Relaxed structures: TaIr

In TaIr, every Ta atom was replaced by V or W. Each began in the structure of TaIr, and the atoms and the lattice relaxed within its symmetry.

TaIr (I41/amd), relaxed in LDA (GPAW):
{"group": "I4_1/amd", "origin": 2, "cell": {"a": 3.866, "c": 8.22}, "sites": [["Ir", "4a", 0, 0.25, 0.875], ["Ta", "4b", 0, 0.25, 0.375]]}

TaIr (I41/amd), relaxed in r2SCAN-L (VASP):
{"group": "I4_1/amd", "origin": 2, "cell": {"a": 3.916, "c": 8.43}, "sites": [["Ir", "4a", 0, 0.25, 0.875], ["Ta", "4b", 0, 0.25, 0.375]]}

TaIr (I41/amd), relaxed in HISS (our DFT code):
{"group": "I4_1/amd", "origin": 2, "cell": {"a": 3.877, "c": 8.349}, "sites": [["Ir", "4a", 0, 0.25, 0.875], ["Ta", "4b", 0, 0.25, 0.375]]}

VIr (I41/amd), relaxed in r2SCAN (our DFT code):
{"group": "I4_1/amd", "origin": 2, "cell": {"a": 3.724, "c": 7.897}, "sites": [["Ir", "4a", 0, 0.25, 0.875], ["V", "4b", 0, 0.25, 0.375]]}

VIr (I41/amd), relaxed in PBEsol (our DFT code):
{"group": "I4_1/amd", "origin": 2, "cell": {"a": 3.716, "c": 7.814}, "sites": [["Ir", "4a", 0, 0.25, 0.875], ["V", "4b", 0, 0.25, 0.375]]}

VIr (I41/amd), relaxed in LDA (GPAW):
{"group": "I4_1/amd", "origin": 2, "cell": {"a": 3.692, "c": 7.739}, "sites": [["Ir", "4a", 0, 0.25, 0.875], ["V", "4b", 0, 0.25, 0.375]]}

VIr (I41/amd), relaxed in r2SCAN+rVV10 (VASP):
{"group": "I4_1/amd", "origin": 2, "cell": {"a": 3.722, "c": 7.896}, "sites": [["Ir", "4a", 0, 0.25, 0.875], ["V", "4b", 0, 0.25, 0.375]]}

VIr (I41/amd), relaxed in r2SCAN-L (VASP):
{"group": "I4_1/amd", "origin": 2, "cell": {"a": 3.743, "c": 7.938}, "sites": [["Ir", "4a", 0, 0.25, 0.875], ["V", "4b", 0, 0.25, 0.375]]}

VIr (I41/amd), relaxed in HSE06 (our DFT code):
{"group": "I4_1/amd", "origin": 2, "cell": {"a": 3.707, "c": 7.858}, "sites": [["Ir", "4a", 0, 0.25, 0.875], ["V", "4b", 0, 0.25, 0.375]]}

VIr (I41/amd), relaxed in HISS (our DFT code):
{"group": "I4_1/amd", "origin": 2, "cell": {"a": 3.69, "c": 7.835}, "sites": [["Ir", "4a", 0, 0.25, 0.875], ["V", "4b", 0, 0.25, 0.375]]}

WIr (I41/amd), relaxed in r2SCAN (our DFT code):
{"group": "I4_1/amd", "origin": 2, "cell": {"a": 3.904, "c": 7.858}, "sites": [["Ir", "4a", 0, 0.25, 0.875], ["W", "4b", 0, 0.25, 0.375]]}

WIr (I41/amd), relaxed in PBEsol (our DFT code):
{"group": "I4_1/amd", "origin": 2, "cell": {"a": 3.89, "c": 7.825}, "sites": [["Ir", "4a", 0, 0.25, 0.875], ["W", "4b", 0, 0.25, 0.375]]}

WIr (I41/amd), relaxed in LDA (GPAW):
{"group": "I4_1/amd", "origin": 2, "cell": {"a": 3.864, "c": 7.764}, "sites": [["Ir", "4a", 0, 0.25, 0.875], ["W", "4b", 0, 0.25, 0.375]]}

WIr (I41/amd), relaxed in r2SCAN+rVV10 (VASP):
{"group": "I4_1/amd", "origin": 2, "cell": {"a": 3.895, "c": 7.837}, "sites": [["Ir", "4a", 0, 0.25, 0.875], ["W", "4b", 0, 0.25, 0.375]]}

WIr (I41/amd), relaxed in r2SCAN-L (VASP):
{"group": "I4_1/amd", "origin": 2, "cell": {"a": 3.928, "c": 7.9}, "sites": [["Ir", "4a", 0, 0.25, 0.875], ["W", "4b", 0, 0.25, 0.375]]}

WIr (I41/amd), relaxed in HSE06 (our DFT code):
{"group": "I4_1/amd", "origin": 2, "cell": {"a": 3.889, "c": 7.834}, "sites": [["Ir", "4a", 0, 0.25, 0.875], ["W", "4b", 0, 0.25, 0.375]]}

WIr (I41/amd), relaxed in HISS (our DFT code):
{"group": "I4_1/amd", "origin": 2, "cell": {"a": 3.876, "c": 7.81}, "sites": [["Ir", "4a", 0, 0.25, 0.875], ["W", "4b", 0, 0.25, 0.375]]}

VIr (I41/amd), held on the lattice of TaIr, relaxed in r2SCAN (our DFT code):
{"group": "I4_1/amd", "origin": 2, "cell": {"a": 3.897, "c": 8.385}, "sites": [["Ir", "4a", 0, 0.25, 0.875], ["V", "4b", 0, 0.25, 0.375]]}

VIr (I41/amd), held on the lattice of TaIr, relaxed in PBEsol (our DFT code):
{"group": "I4_1/amd", "origin": 2, "cell": {"a": 3.89, "c": 8.298}, "sites": [["Ir", "4a", 0, 0.25, 0.875], ["V", "4b", 0, 0.25, 0.375]]}

VIr (I41/amd), held on the lattice of TaIr, relaxed in LDA (GPAW):
{"group": "I4_1/amd", "origin": 2, "cell": {"a": 3.866, "c": 8.22}, "sites": [["Ir", "4a", 0, 0.25, 0.875], ["V", "4b", 0, 0.25, 0.375]]}

VIr (I41/amd), held on the lattice of TaIr, relaxed in r2SCAN+rVV10 (VASP):
{"group": "I4_1/amd", "origin": 2, "cell": {"a": 3.897, "c": 8.378}, "sites": [["Ir", "4a", 0, 0.25, 0.875], ["V", "4b", 0, 0.25, 0.375]]}

VIr (I41/amd), held on the lattice of TaIr, relaxed in r2SCAN-L (VASP):
{"group": "I4_1/amd", "origin": 2, "cell": {"a": 3.916, "c": 8.43}, "sites": [["Ir", "4a", 0, 0.25, 0.875], ["V", "4b", 0, 0.25, 0.375]]}

VIr (I41/amd), held on the lattice of TaIr, relaxed in HSE06 (our DFT code):
{"group": "I4_1/amd", "origin": 2, "cell": {"a": 3.89, "c": 8.362}, "sites": [["Ir", "4a", 0, 0.25, 0.875], ["V", "4b", 0, 0.25, 0.375]]}

VIr (I41/amd), held on the lattice of TaIr, relaxed in HISS (our DFT code):
{"group": "I4_1/amd", "origin": 2, "cell": {"a": 3.877, "c": 8.347}, "sites": [["Ir", "4a", 0, 0.25, 0.875], ["V", "4b", 0, 0.25, 0.375]]}
